Relaxed structures: Pd2B

In Pd2B, one Pd atom in 16 was replaced by Li or Zn. All runs used one cell of 24 atoms, in which the atoms and the lattice relaxed.

Li substituting for Pd in Pd2B (Pnnm), 1 in 16, relaxed in r2SCAN:
24
Lattice="-4.637 5.1422 0 -4.7044 -5.2061 0 4.6707 0.0319 6.3146" pbc="T T T"
Li -3.677 -3.392 0
Pd -5.876 -1.785 0
B -0.151 -0.16 0
B -4.647 -0.034 0
Pd -3.452 1.745 0
Pd -5.908 3.207 0
Pd -3.526 4.351 1.543
Pd -3.503 -0.855 1.578
Pd -5.803 0.775 1.579
Pd -1.127 0.814 1.558
B -2.317 2.586 1.557
B -2.271 -2.574 1.678
B 0.035 0.027 3.149
Pd -1.149 3.432 3.098
Pd -3.479 -3.411 3.154
Pd -1.183 -1.742 3.216
B -4.636 -0.005 3.165
Pd -3.446 1.763 3.16
B -2.237 2.6 4.636
Pd 1.167 -0.823 4.737
Pd -1.133 0.807 4.736
Pd -1.161 -4.36 4.757
B -2.35 -2.588 4.757
Pd -3.56 -0.823 4.772

Li substituting for Pd in Pd2B (Pnnm), 1 in 16, relaxed in PBEsol:
24
Lattice="-4.6334 5.0851 0 -4.7011 -5.1486 0 4.6672 0.0318 6.246" pbc="T T T"
Li -3.674 -3.351 0
Pd -5.861 -1.77 0
B -4.647 -0.032 0
Pd -3.462 1.729 0
Pd -5.892 3.181 0
B -4.768 4.934 0
Pd -1.138 0.798 1.542
B -2.314 2.555 1.542
Pd -3.509 4.307 1.529
Pd -3.491 -0.839 1.56
Pd -5.813 0.762 1.562
B -2.277 -2.547 1.655
Pd -3.49 -3.371 3.121
B -4.635 -0.007 3.129
B 0.032 0.025 3.117
Pd -3.456 1.746 3.125
Pd -1.136 3.387 3.067
Pd -1.17 -1.729 3.179
B -2.243 2.57 4.591
Pd -1.171 -4.319 4.704
B -2.348 -2.562 4.704
Pd -3.543 -0.81 4.717
Pd 1.177 -0.808 4.686
Pd -1.146 0.794 4.684

Li substituting for Pd in Pd2B (Pnnm), 1 in 16, relaxed in HSE06:
24
Lattice="-4.6347 5.1461 0 -4.7052 -5.2129 0 4.6699 0.0334 6.2396" pbc="T T T"
Li -3.691 -3.396 0
Pd -5.865 -1.791 0
B -0.158 -0.164 0
B -4.646 -0.029 0
Pd -3.45 1.747 0
Pd -5.9 3.213 0
Pd -1.127 0.816 1.542
B -2.313 2.589 1.537
Pd -3.524 4.35 1.526
Pd -3.501 -0.86 1.558
Pd -5.805 0.777 1.558
B -2.27 -2.578 1.661
Pd -3.481 -3.419 3.118
B -4.634 -0.008 3.124
B 0.036 0.026 3.116
Pd -3.445 1.761 3.121
Pd -1.149 3.439 3.065
Pd -1.185 -1.74 3.175
B -2.235 2.602 4.579
Pd -1.162 -4.364 4.697
B -2.348 -2.591 4.702
Pd -3.559 -0.829 4.713
Pd 1.169 -0.827 4.682
Pd -1.135 0.81 4.681

Zn substituting for Pd in Pd2B (Pnnm), 1 in 16, relaxed in r2SCAN:
24
Lattice="-4.5807 5.2436 0 -4.6007 -5.2636 0 4.5907 0.01 6.3306" pbc="T T T"
Zn -3.562 -3.466 0
Pd -5.705 -1.822 0
B -0.126 -0.141 0
B -4.561 0.006 0
Pd -3.405 1.798 0
Pd -5.821 3.319 0
Pd -3.449 -0.854 1.585
Pd -5.724 0.82 1.569
Pd -1.072 0.879 1.562
B -2.289 2.645 1.563
Pd -3.483 4.413 1.555
B -2.259 -2.62 1.666
Pd -3.397 1.78 3.146
Pd -1.166 3.507 3.133
Pd -3.407 -3.474 3.185
Pd -1.176 -1.746 3.197
B -4.573 0.005 3.159
B 0.018 0.015 3.172
Pd 1.142 -0.844 4.746
B -2.249 2.634 4.665
Pd -1.082 -4.375 4.768
B -2.299 -2.609 4.768
Pd -3.493 -0.84 4.775
Pd -1.133 0.83 4.762

Zn substituting for Pd in Pd2B (Pnnm), 1 in 16, relaxed in PBEsol:
24
Lattice="-4.5596 5.1967 0 -4.5857 -5.2221 0 4.5727 0.0127 6.2649" pbc="T T T"
Zn -3.541 -3.456 0
Pd -5.672 -1.811 0
B -0.13 -0.135 0
B -4.54 0.001 0
Pd -3.4 1.782 0
Pd -5.782 3.289 0
B -2.278 2.624 1.548
Pd -3.456 4.381 1.538
B -2.254 -2.601 1.646
Pd -3.422 -0.846 1.569
Pd -5.713 0.806 1.551
Pd -1.085 0.867 1.551
B -4.555 0.002 3.125
B 0.017 0.015 3.14
Pd -3.398 1.768 3.114
Pd -1.148 3.475 3.102
Pd -3.411 -3.441 3.151
Pd -1.161 -1.734 3.163
B -2.241 2.608 4.619
Pd -1.098 -4.343 4.714
B -2.292 -2.585 4.717
Pd -3.469 -0.829 4.727
Pd 1.151 -0.833 4.696
Pd -1.14 0.818 4.714

Zn substituting for Pd in Pd2B (Pnnm), 1 in 16, relaxed in HSE06:
24
Lattice="-4.5997 5.2204 0 -4.6344 -5.2532 0 4.617 0.0164 6.2586" pbc="T T T"
Zn -3.592 -3.461 0
Pd -5.754 -1.817 0
B -0.151 -0.157 0
B -4.588 -0.001 0
Pd -3.42 1.783 0
Pd -5.846 3.292 0
Pd -1.083 0.87 1.548
B -2.303 2.632 1.542
Pd -3.505 4.392 1.536
Pd -3.468 -0.86 1.565
Pd -5.75 0.813 1.553
B -2.255 -2.605 1.663
Pd -3.429 -3.465 3.142
B -4.591 -0.001 3.121
B 0.026 0.016 3.137
Pd -3.412 1.772 3.116
Pd -1.167 3.502 3.089
Pd -1.185 -1.734 3.169
B -2.238 2.632 4.596
Pd -1.1 -4.366 4.71
B -2.321 -2.605 4.717
Pd -3.522 -0.845 4.723
Pd 1.149 -0.844 4.694
Pd -1.133 0.829 4.705
